Relaxed structures: TaCr2

In TaCr2, one Ta atom in 8 was replaced by Sc, Mn or Mo. All runs used one cell of 24 atoms, in which the atoms and the lattice relaxed.

TaCr2 (Fd-3m), relaxed in MS-B86bl (VASP):
{"group": "Fd-3m", "origin": 2, "cell": {"a": 6.866}, "sites": [["Cr", "16d", 0, 0, 0.5], ["Ta", "8a", 0.125, 0.125, 0.125]]}

Sc substituting for Ta in TaCr2 (Fd-3m), 1 in 8, relaxed in r2SCAN (our DFT code):
{"group": "P-43m", "cell": {"a": 6.908}, "sites": [["Cr", "4e", 0.1244, 0.1244, 0.1244], ["Cr", "12i", 0.1239, 0.3744, 0.3744], ["Sc", "1b", 0.5, 0.5, 0.5], ["Ta", "3d", 0, 0, 0.5], ["Ta", "4e", 0.2502, 0.2502, 0.7498]]}

Sc substituting for Ta in TaCr2 (Fd-3m), 1 in 8, relaxed in PBEsol (our DFT code):
{"group": "P-43m", "cell": {"a": 6.869}, "sites": [["Cr", "4e", 0.1244, 0.1244, 0.1244], ["Cr", "12i", 0.1239, 0.3744, 0.3744], ["Sc", "1b", 0.5, 0.5, 0.5], ["Ta", "3d", 0, 0, 0.5], ["Ta", "4e", 0.2501, 0.2501, 0.7499]]}

Sc substituting for Ta in TaCr2 (Fd-3m), 1 in 8, relaxed in MS-B86bl (VASP):
{"group": "P-43m", "cell": {"a": 6.883}, "sites": [["Cr", "4e", 0.1244, 0.1244, 0.1244], ["Cr", "12i", 0.1236, 0.3743, 0.3743], ["Sc", "1b", 0.5, 0.5, 0.5], ["Ta", "3d", 0, 0, 0.5], ["Ta", "4e", 0.25, 0.25, 0.75]]}

Sc substituting for Ta in TaCr2 (Fd-3m), 1 in 8, relaxed in HSE06 (our DFT code):
{"group": "P-43m", "cell": {"a": 6.875}, "sites": [["Cr", "4e", 0.1243, 0.1243, 0.1243], ["Cr", "12i", 0.124, 0.3745, 0.3745], ["Sc", "1b", 0.5, 0.5, 0.5], ["Ta", "3d", 0, 0, 0.5], ["Ta", "4e", 0.251, 0.251, 0.749]]}

Mn substituting for Ta in TaCr2 (Fd-3m), 1 in 8, spin-polarized, relaxed in r2SCAN (our DFT code):
{"group": "P-43m", "cell": {"a": 6.869}, "sites": [["Cr", "4e", 0.1255, 0.1255, 0.1255], ["Cr", "12i", 0.1267, 0.3764, 0.3764], ["Mn", "1b", 0.5, 0.5, 0.5], ["Ta", "3d", 0, 0, 0.5], ["Ta", "4e", 0.2534, 0.2534, 0.7466]]}

Mn substituting for Ta in TaCr2 (Fd-3m), 1 in 8, spin-polarized, relaxed in PBEsol (our DFT code):
{"group": "P-43m", "cell": {"a": 6.824}, "sites": [["Cr", "4e", 0.1257, 0.1257, 0.1257], ["Cr", "12i", 0.1272, 0.3767, 0.3767], ["Mn", "1b", 0.5, 0.5, 0.5], ["Ta", "3d", 0, 0, 0.5], ["Ta", "4e", 0.2537, 0.2537, 0.7463]]}

Mn substituting for Ta in TaCr2 (Fd-3m), 1 in 8, spin-polarized, relaxed in MS-B86bl (VASP):
{"group": "P-43m", "cell": {"a": 6.841}, "sites": [["Cr", "4e", 0.1258, 0.1258, 0.1258], ["Cr", "12i", 0.1267, 0.3767, 0.3767], ["Mn", "1b", 0.5, 0.5, 0.5], ["Ta", "3d", 0, 0, 0.5], ["Ta", "4e", 0.2537, 0.2537, 0.7463]]}

Mo substituting for Ta in TaCr2 (Fd-3m), 1 in 8, relaxed in r2SCAN (our DFT code):
{"group": "P-43m", "cell": {"a": 6.878}, "sites": [["Cr", "4e", 0.1254, 0.1254, 0.1254], ["Cr", "12i", 0.1251, 0.3751, 0.3751], ["Mo", "1b", 0.5, 0.5, 0.5], ["Ta", "3d", 0, 0, 0.5], ["Ta", "4e", 0.2511, 0.2511, 0.7489]]}

Mo substituting for Ta in TaCr2 (Fd-3m), 1 in 8, relaxed in PBEsol (our DFT code):
{"group": "P-43m", "cell": {"a": 6.842}, "sites": [["Cr", "4e", 0.1254, 0.1254, 0.1254], ["Cr", "12i", 0.1253, 0.3752, 0.3752], ["Mo", "1b", 0.5, 0.5, 0.5], ["Ta", "3d", 0, 0, 0.5], ["Ta", "4e", 0.2512, 0.2512, 0.7488]]}

Mo substituting for Ta in TaCr2 (Fd-3m), 1 in 8, relaxed in MS-B86bl (VASP):
{"group": "P-43m", "cell": {"a": 6.852}, "sites": [["Cr", "4e", 0.1254, 0.1254, 0.1254], ["Cr", "12i", 0.1252, 0.3752, 0.3752], ["Mo", "1b", 0.5, 0.5, 0.5], ["Ta", "3d", 0, 0, 0.5], ["Ta", "4e", 0.2512, 0.2512, 0.7488]]}

Mo substituting for Ta in TaCr2 (Fd-3m), 1 in 8, relaxed in HSE06 (our DFT code):
{"group": "P-43m", "cell": {"a": 6.845}, "sites": [["Cr", "4e", 0.1257, 0.1257, 0.1257], ["Cr", "12i", 0.1249, 0.3751, 0.3751], ["Mo", "1b", 0.5, 0.5, 0.5], ["Ta", "3d", 0, 0, 0.5], ["Ta", "4e", 0.2511, 0.2511, 0.7489]]}
